Computed properties of PdNi7Si8 (Cm)

The starting structure is that of NiSi (Pnma), with 1/8 of the Ni replaced by Pd in one ordered arrangement.

Method
VASP relaxed the cell in PBEsol, with PBE PAW potentials (Si, Ni, Pd), a 450 eV cutoff, Gaussian smearing of 0.1 eV. A copy was also relaxed with the machine-learned potential MACE-MPA-0.

Computing times, on virtual CPUs of a shared server
Method | k-points | One run
PBEsol (VASP) | 6×6×5 | 3 min on 4 CPUs
r2SCAN (VASP) | 6×6×5 | 4.9 min on 16 CPUs
MACE-MPA-0 | n/a | under 1 s on 1 CPU
One run is the wall time to compute the 16-atom cell from scratch, at fixed geometry with those k-points, plus any analysis of its bands, orbitals and charges, which differs between methods.

The density of states is a broadened average over interpolated bands, and can be 20% or more from the value at the Fermi level itself. The properties listed below are for a state with no moment on Ni.

Structure
data_PdNi7Si8
_symmetry_space_group_name_H-M 'Cm'
_symmetry_Int_Tables_number 8
_cell_length_a 10.36
_cell_length_b 6.706
_cell_length_c 7.63
_cell_angle_alpha 90
_cell_angle_beta 132.66
_cell_angle_gamma 90
loop_
_atom_site_label
_atom_site_fract_x
_atom_site_fract_y
_atom_site_fract_z
Si1 0.0004 0.2443 0.5794
Si2 0.2429 0 0.4183
Si3 0.4295 0.2418 0.9238
Si4 0.8289 0 0.0964
Si5 0.7398 0 0.4009
Si6 0.3274 0 0.0823
Ni1 0.2142 0 0.6877
Ni2 0.0334 0.248 0.3093
Ni3 0.5274 0 0.8133
Ni4 0.2245 0.2442 0.1881
Ni5 0.0289 0 0.814
Pd1 0.7148 0 0.6858

Properties
Method | Formation energy (eV/atom) | Volume per atom (Å³) | Bulk modulus (GPa) | Density of states within 0.4 eV of E_F (states/eV per atom)
PBEsol | −0.581 | 12.18 | n/a | 0.28
MACE-MPA-0 | −0.502 | 12.42 | 161 | n/a

It has no band gap in PBEsol. The tight-binding model GFN1-xTB disagrees on the volume per atom, giving 14.18 Å³.

Stability
At 0 K, MACE-MPA-0 finds no imaginary vibration in a supercell of 64 atoms.